Crystal record: Cd2Zn2STeSe2 (Amm2)

This crystal was modelled from Cd2Zn2STe3 (Amm2; itself made from CdTe by substitution) by replacing 66.7% of the Te by Se in an ordered pattern.

The DFT code relaxed the cell in HSE06, with the DFT code's soft PAW datasets, plane waves to 420 eV, Gaussian smearing of 0.02 eV, and energies, forces and stresses corrected to twice the k-points along each axis by r2SCAN's change. A copy was also relaxed with r2SCAN and the machine-learned potential PET-MAD-S 1.6.

Computing times, on virtual CPUs of a shared AMD EPYC server
Method | k-points | One run
HSE06 | 5×3×3 | 69 s on 2 CPUs
r2SCAN | 6×4×4 | 73 s on 1 CPU
PET-MAD-S 1.6 | n/a | under 1 s on 1 CPU
One run is the wall time to compute the 8-atom cell from scratch, at fixed geometry with those k-points, plus any analysis of its bands, orbitals and charges, which differs between methods. Semilocal runs correct the energies, forces and stresses of HSE06 for a coarse k-mesh, and a single run's time leaves them out.

Spin-orbit coupling is left out of the properties listed below, though the crystal holds Te. The formation energy's elemental references include the S8 molecule.

The crystal is orthorhombic (Amm2). Its primitive cell in extended XYZ format, in Å:
8
Lattice="4.1995 0 0 0 4.2059 6.0101 0 -4.2059 6.0101" pbc="T T T"
S 0 0 4.364
Zn 0 1.958 2.991
Zn 0 -1.958 2.991
Cd 2.1 0 0.138
Cd 2.1 0 5.915
Se 2.1 2.071 7.645
Se 2.1 -2.071 7.645
Te 0 0 10.383

Property | HSE06 | r2SCAN | PET-MAD-S 1.6
Band gap (eV) | 1.09 | 0.66 | n/a
Formation energy (eV/atom) | −0.737 | −0.724 | −0.742
Volume per atom (Å³) | 26.54 | 26.26 | 26.24
Bulk modulus (GPa) | n/a | n/a | 52
Harmonic-mean electron mass (m_e) | n/a | 0.120 | n/a
Harmonic-mean hole mass (m_e) | n/a | 0.26 | n/a

In HSE06 the gap is direct. PBEsol in a DFT program disagrees on the band gap, giving 0.16 eV.

At 0 K, HSE06 finds no imaginary vibration at the zone centre. Its HSE06 energy of mixing from Cd2Zn2STe3 and Cd2Zn2SSe3 in the Amm2 structure is +14 meV/atom.